Relaxed structures: W2MoGe2Si4

One point defect at a time was put into W2MoGe2Si4: Ge-on-Si antisite (next to 4 Ge, 1 Mo, 1 Si and 4 W); Si vacancy (next to 2 Ge, 3 Mo, 3 Si and 2 W). The perfect cell has 27 atoms. Its lattice was held, and the atoms relaxed.

A neutral Ge-on-Si antisite (next to 4 Ge, 1 Mo, 1 Si and 4 W) in W2MoGe2Si4 (Fmm2), 27-atom cell, relaxed in r2SCAN (VASP):
27
Lattice="0 -6.89 -3.9671 0 -6.89 3.9671 -6.8961 0 3.9671" pbc="T T T"
Si -2.301 -6.888 -2.617
Ge 0 -4.615 -2.63
W -2.313 -9.165 -1.322
Mo -4.597 -6.889 -1.294
Mo 0 -6.876 -1.303
W -2.3 -4.614 -1.316
W 0 -2.278 -1.292
Ge 0 -9.155 -0.009
Si -2.298 -6.89 -0.04
Si 0 -4.625 -0.028
Ge -4.596 -11.483 1.326
Ge -2.32 -9.189 1.337
Ge -2.3 -4.593 1.326
Ge -4.576 -2.299 1.337
Ge 0 -2.3 1.319
Si -4.595 -6.888 1.351
Si 0 -6.866 1.364
W -4.583 -9.165 2.645
W 0 -4.628 2.645
Mo -2.299 -6.889 2.673
W -4.597 -4.614 2.651
Si -4.598 -11.517 3.936
Si -2.296 -9.151 3.94
Si -4.598 -6.89 3.928
Si 0 -6.893 3.933
Si -2.298 -4.627 3.936
Si -4.6 -2.261 3.94

A neutral Ge-on-Si antisite (next to 4 Ge, 1 Mo, 1 Si and 4 W) in W2MoGe2Si4 (Fmm2), 27-atom cell, relaxed in PBEsol (Quantum ESPRESSO):
27
Lattice="0 -6.8576 -3.968 0 -6.8576 3.968 -6.8614 0 3.968" pbc="T T T"
Si -2.289 -6.855 -2.622
Ge 0 -4.593 -2.633
W -2.3 -9.123 -1.323
Mo -4.574 -6.857 -1.295
Mo 0 -6.845 -1.303
W -2.288 -4.592 -1.316
W 0 -2.268 -1.294
Ge 0 -9.113 -0.008
Si -2.286 -6.858 -0.035
Si 0 -4.603 -0.025
Ge -4.573 -11.43 1.325
Ge -2.307 -9.144 1.335
Si -4.572 -6.855 1.346
Ge -2.289 -4.572 1.325
Ge -4.554 -2.287 1.335
Ge 0 -2.288 1.319
Si 0 -6.836 1.36
W -4.561 -9.123 2.645
W 0 -4.605 2.646
Mo -2.287 -6.857 2.673
W -4.574 -4.592 2.652
Si -4.575 -11.462 3.939
Si -2.285 -9.109 3.943
Si -4.575 -6.858 3.933
Si 0 -6.861 3.939
Si -2.286 -4.604 3.939
Si -4.577 -2.251 3.943

A neutral Si vacancy (next to 2 Ge, 3 Mo, 3 Si and 2 W) in W2MoGe2Si4 (Fmm2), 27-atom cell, relaxed in r2SCAN (VASP):
{"group": "Fmm2", "cell": {"a": 13.78, "b": 13.792, "c": 7.934}, "sites": [["Ge", "8d", 0.1597, 0, 0.163], ["Ge", "16e", 0.1673, 0.1668, 0.6658], ["Mo", "4a", 0, 0, 0.3504], ["Mo", "8c", 0, 0.1717, 0.8322], ["Si", "4a", 0, 0, 0.6865], ["Si", "8c", 0, 0.1657, 0.1688], ["Si", "8c", 0, 0.1661, 0.499], ["Si", "8d", 0.1649, 0, 0.4995], ["Si", "16e", 0.16, 0.1627, 0.9958], ["W", "8d", 0.1713, 0, 0.8304], ["W", "16e", 0.166, 0.1671, 0.3337]]}

A neutral Si vacancy (next to 2 Ge, 3 Mo, 3 Si and 2 W) in W2MoGe2Si4 (Fmm2), 27-atom cell, relaxed in PBEsol (Quantum ESPRESSO):
{"group": "Fmm2", "cell": {"a": 13.715, "b": 13.723, "c": 7.936}, "sites": [["Ge", "8d", 0.1579, 0, 0.1619], ["Ge", "16e", 0.1673, 0.1668, 0.6656], ["Mo", "4a", 0, 0, 0.3506], ["Mo", "8c", 0, 0.1717, 0.8322], ["Si", "4a", 0, 0, 0.6879], ["Si", "8c", 0, 0.164, 0.1677], ["Si", "8c", 0, 0.1662, 0.4998], ["Si", "8d", 0.165, 0, 0.4999], ["Si", "16e", 0.1606, 0.1632, 0.9959], ["W", "8d", 0.1714, 0, 0.8304], ["W", "16e", 0.1661, 0.1671, 0.3339]]}
